Trigonal Ni2Cu2In5Bi from first principles

This crystal was modelled from Ni2Ag2In5Bi (P3m1; itself made from Ni2In3 by substitution) by replacing Ag by Cu.

Structure relaxed by r2SCAN in our DFT code. Also run on that structure: the hybrid HSE12s+SOC (our DFT code). Relaxed separately: the hybrid HSE06 (our DFT code).

Computing times, on virtual CPUs of a shared AMD EPYC server
Method | k-points | One run
r2SCAN (our DFT code) | 8×8×3 | 85 s on 1 CPU
r2SCAN (GPAW) | 8×8×3 | not given
r2SCAN+rVV10 (our DFT code) | 8×8×3 | 99 s on 2 CPUs
HSE12s+SOC (our DFT code) | 8×8×3 | 7.5 min on 16 CPUs
HSE06 (our DFT code) | 8×8×3 | 79 s on 8 CPUs
PBEsol+DMFT (w2dynamics) | 8×8×4 | not given
One run is the wall time to compute the 10-atom cell from scratch, at fixed geometry with those k-points, plus any analysis of its bands, orbitals and charges, which differs between methods. DMFT's k-points and times are for primitive cells, which can have fewer atoms, and one run covers its bands and all the iterations of its loop.

The properties listed below are for a state with no moment on Ni. HSE06 tends to make a metal's bands too wide and its moments too large, so a GGA is often nearer to measurement. HSE12s+SOC tends to make a metal's bands too wide and its moments too large, so a GGA is often nearer to measurement. HSE12s is a refit of the screened hybrid HSE06, with more exact exchange of half the range. The density of states is a broadened average over interpolated bands, and can be 20% or more from the value at the Fermi level itself.

Property | r2SCAN | HSE06 | HSE12s+SOC
Formation energy (eV/atom) | −0.015 | −0.064 | n/a
Volume per atom (Å³) | 19.23 | 19.35 | n/a
Density of states at E_F (states/eV per atom) | 0.36 | 0.27 | 0.27

It has no band gap in r2SCAN. It has none in HSE12s+SOC or HSE06 either. Dynamical mean-field theory (PBEsol+DMFT in w2dynamics; U = 8.5 eV and J = 0.93 eV on Ni d) describes the paramagnet at 600 K. Such results depend on U and J. The paramagnet is a Fermi liquid. It has a mass enhancement of 1.1 and no large unscreened d moment.

At 0 K, the machine-learned potential SevenNet-l3i5 finds no imaginary vibration in a supercell of 40 atoms.

The crystal is trigonal (P3m1). Its primitive cell in JSON:
{"lattice_angstrom": [[-2.231, 3.8641, 0.0], [-2.231, -3.8641, 0.0], [0.0, 0.0, 11.1539]], "species": ["Ni", "Ni", "Cu", "Cu", "In", "In", "In", "In", "In", "Bi"], "fractional": [[0.6667, 0.3333, 0.0776], [0.6667, 0.3333, 0.5601], [0.0, 0.0, 0.4138], [0.0, 0.0, 0.9384], [0.0, 0.0, 0.1754], [0.6667, 0.3333, 0.3179], [0.3333, 0.6667, 0.0143], [0.6667, 0.3333, 0.8384], [0.3333, 0.6667, 0.4916], [0.0, 0.0, 0.6725]]}